Relaxed structures: Sn3SSeTe

In Sn3SSeTe, every Sn atom was replaced by Zn, Ge or Cd. Each began in the structure of Sn3SSeTe, and the atoms and the lattice relaxed within its symmetry.

Zn3SSeTe (P3m1), unstable to distortion according to a learned potential, relaxed in r2SCAN (VASP):
{"group": "P3m1", "cell": {"a": 3.779, "c": 9.436}, "sites": [["S", "1b", "1/3", "2/3", 0.8263], ["Se", "1a", 0, 0, 0.5116], ["Te", "1c", "2/3", "1/3", 0.163], ["Zn", "1a", 0, 0, 0.9705], ["Zn", "1b", "1/3", "2/3", 0.3538], ["Zn", "1c", "2/3", "1/3", 0.6749]]}

Zn3SSeTe (P3m1), unstable to distortion according to a learned potential, relaxed in PBEsol (VASP):
{"group": "P3m1", "cell": {"a": 3.727, "c": 9.423}, "sites": [["S", "1b", "1/3", "2/3", 0.8266], ["Se", "1a", 0, 0, 0.5115], ["Te", "1c", "2/3", "1/3", 0.1633], ["Zn", "1a", 0, 0, 0.9669], ["Zn", "1b", "1/3", "2/3", 0.3566], ["Zn", "1c", "2/3", "1/3", 0.6751]]}

Cd3SSeTe (P3m1), unstable to distortion according to a learned potential, relaxed in r2SCAN (VASP):
{"group": "P3m1", "cell": {"a": 4.052, "c": 10.047}, "sites": [["Cd", "1a", 0, 0, 0.9755], ["Cd", "1b", "1/3", "2/3", 0.35], ["Cd", "1c", "2/3", "1/3", 0.6742], ["S", "1b", "1/3", "2/3", 0.8259], ["Se", "1a", 0, 0, 0.5115], ["Te", "1c", "2/3", "1/3", 0.1628]]}

Cd3SSeTe (P3m1), unstable to distortion according to a learned potential, relaxed in PBEsol (VASP):
{"group": "P3m1", "cell": {"a": 3.995, "c": 9.999}, "sites": [["Cd", "1a", 0, 0, 0.9739], ["Cd", "1b", "1/3", "2/3", 0.3511], ["Cd", "1c", "2/3", "1/3", 0.6746], ["S", "1b", "1/3", "2/3", 0.826], ["Se", "1a", 0, 0, 0.5116], ["Te", "1c", "2/3", "1/3", 0.1627]]}

Ge3SSeTe (P3m1), held on the lattice of Sn3SSeTe, relaxed in r2SCAN (VASP):
{"group": "P3m1", "cell": {"a": 4.274, "c": 10.79}, "sites": [["Ge", "1a", 0, 0, 0.0076], ["Ge", "1b", "1/3", "2/3", 0.3723], ["Ge", "1c", "2/3", "1/3", 0.7012], ["S", "1b", "1/3", "2/3", 0.7956], ["Se", "1a", 0, 0, 0.4814], ["Te", "1c", "2/3", "1/3", 0.1419]]}

Ge3SSeTe (P3m1), held on the lattice of Sn3SSeTe, relaxed in PBEsol (VASP):
{"group": "P3m1", "cell": {"a": 4.236, "c": 10.333}, "sites": [["Ge", "1a", 0, 0, 0.9998], ["Ge", "1b", "1/3", "2/3", 0.3677], ["Ge", "1c", "2/3", "1/3", 0.6971], ["S", "1b", "1/3", "2/3", 0.8022], ["Se", "1a", 0, 0, 0.4876], ["Te", "1c", "2/3", "1/3", 0.1455]]}
